ScRh2NiC (P4/mmm)

This crystal was modelled from ScRh2NiB (P4/mmm) by replacing B by C.

We optimised the atoms and lattice with plane-wave r2SCAN in VASP, keeping the symmetry. We then ran RPA@r2SCAN (VASP) on the result. For comparison we relaxed it with the machine-learned potential SevenNet-0.

Computing times, on virtual CPUs of a shared Intel Xeon server
Method | k-points | One run
r2SCAN (VASP) | 10×10×10 | not given
r2SCAN (GPAW) | 10×10×10 | 3.5 min on 8 CPUs
OFR2 (VASP) | 10×10×10 | not given
MS2 (VASP) | 10×10×10 | not given
RPA@r2SCAN (VASP) | n/a | not given
SevenNet-0 | n/a | under 1 s on 1 CPU
One run is the wall time to compute the 5-atom cell from scratch, at fixed geometry with those k-points, plus any analysis of its bands, orbitals and charges, which differs between methods. The RPA's time for a cell covers about twenty starts of its program, on the primitive cell and several k-meshes, which count as one run.

The properties listed below are for a state with no moment on Ni. The formation energy's elemental references include diamond-cubic C. The RPA's numerical error is about 5 meV per atom in a crystal with a clear gap and 15 in one without, or at times three times that, so it doesn't resolve smaller differences. Its formation energies count from magnetic elements whose own energies can be 0.1 to 0.2 eV per atom off. The density of states is a broadened average over interpolated bands, and can be 20% or more from the value at the Fermi level itself.

The crystal is tetragonal (P4/mmm). Its primitive cell in extended XYZ format, in Å:
5
Lattice="4.0725 0 0 0 4.0725 0 0 0 3.8757" pbc="T T T"
C 2.036 2.036 1.938
Sc 0 0 0
Ni 2.036 2.036 0
Rh 0 2.036 1.938
Rh 2.036 0 1.938

At 0 K, SevenNet-0 finds it unstable, with imaginary vibration at the zone centre (down to 37i cm⁻¹).

Property | Method and value
Formation energy (eV/atom) | r2SCAN gives −0.454, RPA@r2SCAN gives −0.397, SevenNet-0 gives −0.476
Volume per atom (Å³) | r2SCAN gives 12.86, SevenNet-0 gives 13.21
Bulk modulus (GPa) | SevenNet-0 gives 198
Density of states within 0.4 eV of E_F (states/eV per atom) | r2SCAN gives 0.59

It has no band gap in r2SCAN, and the states at the Fermi level are mainly Rh d and Ni d.